Relaxed structures: AuI

In AuI, every I atom was replaced by Cl or Br. Each began in the structure of AuI, and the atoms and the lattice relaxed within its symmetry.

AuI (P42/ncm), relaxed in PBE+D3 (CP2K):
{"group": "P4_2/ncm", "origin": 2, "cell": {"a": 4.199, "c": 14.531}, "sites": [["Au", "4c", 0, 0, 0.5], ["I", "4e", 0.25, 0.25, 0.3462]]}

AuCl (P42/ncm), relaxed in PBE+D3(BJ) (VASP):
{"group": "P4_2/ncm", "origin": 2, "cell": {"a": 4.278, "c": 10.758}, "sites": [["Au", "4c", 0, 0, 0.5], ["Cl", "4e", 0.25, 0.25, 0.3346]]}

AuBr (P42/ncm), relaxed in PBE+D3 (CP2K):
{"group": "P4_2/ncm", "origin": 2, "cell": {"a": 4.132, "c": 12.719}, "sites": [["Au", "4c", 0, 0, 0.5], ["Br", "4e", 0.25, 0.25, 0.3396]]}
